Crystal record: AuAlCr4S8 (F-43m)

AuAlCr4S8 was derived from CuAlCr4S8 (F-43m) by replacing Cu by Au.

How was it computed?
The geometry is from PBE (VASP, 520 eV cutoff) under symmetry constraints. Values from the machine-learned potential MACE-MPA-0 follow a separate relaxation.

Computing times, on virtual CPUs of a shared server
Method | k-points | One run
PBE (VASP) | 5×5×5 | 3.6 min on 4 CPUs
MACE-MPA-0 | n/a | under 1 s on 1 CPU
One run is the wall time to compute the 14-atom cell from scratch, at fixed geometry with those k-points, plus any analysis of its bands, orbitals and charges, which differs between methods.

The formation energy's elemental references include the S8 molecule. Bulk AuAlCr4S8 was computed with parallel spins. At its relaxed geometry under PBE, one antiparallel start ends about 30 meV per magnetic atom higher, and no other order was tried.

Where are the atoms?
The crystal is cubic (F-43m). Its primitive cell in extended XYZ format, in Å:
14
Lattice="0 5.0444 5.0444 5.0444 0 5.0444 5.0444 5.0444 0" pbc="T T T"
Al 5.044 5.044 5.044
S 8.97 8.97 8.97
S 6.164 6.164 8.97
S 6.164 8.97 6.164
S 8.97 6.164 6.164
S 3.705 3.705 3.705
S 6.384 6.384 3.705
S 6.384 3.705 6.384
S 3.705 6.384 6.384
Cr 1.229 1.229 1.229
Cr 3.815 3.815 1.229
Cr 3.815 1.229 3.815
Cr 1.229 3.815 3.815
Au 7.567 7.567 7.567

Al has 4 S at 2.32 Å; Cr has 6 S at 2.35 to 2.48 Å; Au has 4 S at 2.43 Å.

What is known of its stability?
At 0 K, MACE-MPA-0 finds no imaginary vibration at the zone centre.

What does the calculation predict?
Band gap (eV): PBE gives 0.03
Formation energy (eV/atom): PBE gives −0.703, MACE-MPA-0 gives −0.701
Spin moment per atom (μB): PBE gives 0.86
Volume per atom (Å³): PBE gives 18.34, MACE-MPA-0 gives 18.47
Bulk modulus (GPa): MACE-MPA-0 gives 89

The PBE gap is so narrow that the bands may be crossed or inverted.